Relaxed structures: MgVO3

In MgVO3, one V atom in 6 was replaced by Ni or Ru. All runs used one cell of 30 atoms, in which the atoms and the lattice relaxed.

MgVO3 (started in Cmcm), spin-polarized, relaxed in LC-ωPBE:
{"group": "C2/c", "cell": {"a": 5.263, "b": 10.043, "c": 5.221, "beta": 90.01}, "sites": [["Mg", "4e", 0, 0.0741, 0.25], ["O", "4e", 0, 0.269, 0.25], ["O", "8f", 0.2366, 0.5, 0], ["V", "4e", 0, 0.4304, 0.25]]}

Ni substituting for V in MgVO3 (Cmcm), 1 in 6, spin-polarized, relaxed in r2SCAN:
30
Lattice="5.2549 0 5.2329 2.6207 -5.0451 -5.2261 2.6207 5.0451 -5.2261" pbc="T T T"
Mg 5.256 0.748 -7.766
O 3.866 -0.017 -6.466
O 6.601 0.08 -6.401
O 9.145 0.081 -6.398
O 5.242 -2.73 -5.195
Mg 5.245 -0.771 -5.154
V 2.621 0.695 -5.159
V 7.874 0.674 -5.166
O 2.621 2.341 -5.159
Mg 2.621 4.283 -5.159
O 3.972 -4.964 -3.913
O 3.872 -0.019 -3.854
O 6.637 -0.023 -3.85
O 9.106 -0.008 -3.841
O 2.607 -2.364 -2.556
V 2.623 -0.721 -2.551
O 7.889 -2.364 -2.529
V 7.873 -0.721 -2.534
Mg 5.248 0.78 -2.543
O 5.248 2.673 -2.543
Ni 5.248 4.412 -2.543
O 1.39 -0.008 -1.244
O 3.859 -0.023 -1.236
O 6.624 -0.019 -1.231
O 5.254 -2.73 0.11
Mg 5.251 -0.771 0.069
V 2.622 0.674 0.081
O 3.895 0.08 1.316
O 6.63 -0.017 1.38
Mg 5.241 0.748 2.681

Ni substituting for V in MgVO3 (Cmcm), 1 in 6, spin-polarized, relaxed in PBEsol:
30
Lattice="5.245 0 5.2196 2.6173 -5.06 -5.2144 2.6173 5.06 -5.2144" pbc="T T T"
Mg 5.269 0.762 -7.753
O 3.86 -0.013 -6.447
O 6.59 0.12 -6.365
O 9.135 0.103 -6.36
O 5.214 -2.749 -5.218
Mg 5.258 -0.793 -5.146
V 2.617 0.668 -5.148
V 7.867 0.669 -5.135
O 2.617 2.309 -5.148
Mg 2.617 4.264 -5.148
O 3.962 -4.957 -3.93
O 3.863 -0.031 -3.858
O 6.63 -0.05 -3.818
O 9.094 -0.037 -3.809
O 2.598 -2.352 -2.571
V 2.621 -0.712 -2.56
O 7.882 -2.353 -2.504
V 7.859 -0.712 -2.516
Mg 5.24 0.843 -2.538
O 5.24 2.692 -2.538
Ni 5.24 4.452 -2.538
O 1.386 -0.037 -1.267
O 3.85 -0.05 -1.258
O 6.617 -0.031 -1.217
O 5.266 -2.749 0.143
Mg 5.221 -0.793 0.071
V 2.612 0.669 0.06
O 3.889 0.12 1.289
O 6.62 -0.013 1.372
Mg 5.21 0.762 2.678

Ru substituting for V in MgVO3 (Cmcm), 1 in 6, spin-polarized, relaxed in r2SCAN:
30
Lattice="5.3032 0 5.2844 2.6494 -5.0207 -5.2821 2.6494 5.0207 -5.2821" pbc="T T T"
Mg 5.254 0.708 -7.845
O 3.883 -0.036 -6.525
O 6.629 0.035 -6.453
O 9.27 0.044 -6.459
O 5.296 -2.685 -5.265
Mg 5.278 -0.746 -5.18
V 2.649 0.686 -5.215
V 7.944 0.693 -5.166
O 2.649 2.33 -5.215
Mg 2.649 4.262 -5.215
O 3.982 -4.977 -3.968
O 3.914 0.011 -3.893
O 6.684 -0.009 -3.864
O 9.182 -0.043 -3.865
O 2.69 -2.374 -2.592
O 7.912 -2.374 -2.552
V 2.676 -0.727 -2.591
V 7.926 -0.727 -2.553
Mg 5.301 0.789 -2.572
O 5.301 2.719 -2.572
Ru 5.301 4.493 -2.572
O 1.42 -0.043 -1.28
O 3.918 -0.009 -1.281
O 6.688 0.011 -1.251
Mg 5.324 -0.746 0.036
V 2.658 0.693 0.021
O 5.306 -2.685 0.12
O 3.973 0.035 1.308
O 6.719 -0.036 1.38
Mg 5.348 0.708 2.701

Ru substituting for V in MgVO3 (Cmcm), 1 in 6, spin-polarized, relaxed in PBEsol:
30
Lattice="5.3014 0 5.2679 2.6471 -5.0336 -5.2643 2.6471 5.0336 -5.2643" pbc="T T T"
Mg 5.241 0.72 -7.819
O 3.869 -0.049 -6.505
O 6.611 0.027 -6.425
O 9.276 0.038 -6.432
O 5.289 -2.71 -5.213
Mg 5.269 -0.765 -5.154
V 2.647 0.673 -5.197
V 7.938 0.681 -5.175
O 2.647 2.318 -5.197
Mg 2.647 4.249 -5.197
O 3.966 -4.996 -3.958
O 3.908 0.012 -3.875
O 6.685 0.005 -3.856
O 9.162 -0.038 -3.858
O 2.698 -2.37 -2.566
O 7.898 -2.37 -2.56
V 2.681 -0.721 -2.572
V 7.915 -0.721 -2.554
Mg 5.298 0.828 -2.563
O 5.298 2.758 -2.563
Ru 5.298 4.549 -2.563
O 1.433 -0.038 -1.268
O 3.911 0.005 -1.27
O 6.687 0.012 -1.251
Mg 5.327 -0.765 0.028
V 2.658 0.681 0.049
O 5.307 -2.71 0.087
O 3.985 0.027 1.299
O 6.727 -0.049 1.379
Mg 5.355 0.72 2.693

Ru substituting for V in MgVO3 (Cmcm), 1 in 6, spin-polarized, relaxed in HSE06:
30
Lattice="5.3027 0 5.277 2.6499 -5.0099 -5.2755 2.6499 5.0099 -5.2755" pbc="T T T"
Mg 5.258 0.713 -7.836
O 3.883 -0.03 -6.517
O 9.26 0.042 -6.454
O 6.64 0.035 -6.449
O 5.297 -2.692 -5.268
Mg 5.282 -0.747 -5.178
V 2.65 0.683 -5.208
V 7.946 0.689 -5.152
O 2.65 2.314 -5.208
Mg 2.65 4.251 -5.208
O 3.993 -4.968 -3.96
O 3.912 0.008 -3.892
O 6.687 -0.012 -3.857
O 9.183 -0.042 -3.857
O 2.688 -2.354 -2.593
V 2.674 -0.721 -2.591
Mg 5.301 0.787 -2.569
O 5.301 2.721 -2.569
Ru 5.301 4.476 -2.569
O 7.914 -2.354 -2.546
V 7.928 -0.721 -2.548
O 1.42 -0.042 -1.281
O 3.916 -0.012 -1.282
O 6.691 0.008 -1.247
Mg 5.321 -0.747 0.04
V 2.657 0.689 0.013
O 5.306 -2.692 0.129
O 3.963 0.035 1.31
O 6.72 -0.03 1.378
Mg 5.344 0.713 2.697

Ru substituting for V in MgVO3 (Cmcm), 1 in 6, spin-polarized, relaxed in LC-ωPBE:
30
Lattice="5.3079 0 5.279 2.6525 -4.9943 -5.2775 2.6525 4.9943 -5.2775" pbc="T T T"
Mg 5.263 0.704 -7.839
O 3.886 -0.029 -6.519
O 6.651 0.033 -6.456
O 9.264 0.04 -6.46
O 5.301 -2.694 -5.268
Mg 5.288 -0.736 -5.181
V 2.652 0.679 -5.21
V 7.954 0.684 -5.153
O 2.652 2.297 -5.21
Mg 2.652 4.248 -5.21
O 4.001 -4.954 -3.958
O 3.913 0.008 -3.893
O 6.696 -0.013 -3.86
O 9.191 -0.041 -3.86
O 2.688 -2.335 -2.595
V 2.676 -0.715 -2.593
Mg 5.306 0.78 -2.57
O 5.306 2.717 -2.57
Ru 5.306 4.459 -2.57
O 7.925 -2.335 -2.546
V 7.936 -0.715 -2.548
O 1.422 -0.041 -1.281
O 3.917 -0.013 -1.281
O 6.699 0.008 -1.248
Mg 5.325 -0.736 0.04
V 2.659 0.684 0.013
O 5.312 -2.694 0.127
O 3.961 0.033 1.315
O 6.727 -0.029 1.378
Mg 5.35 0.704 2.698
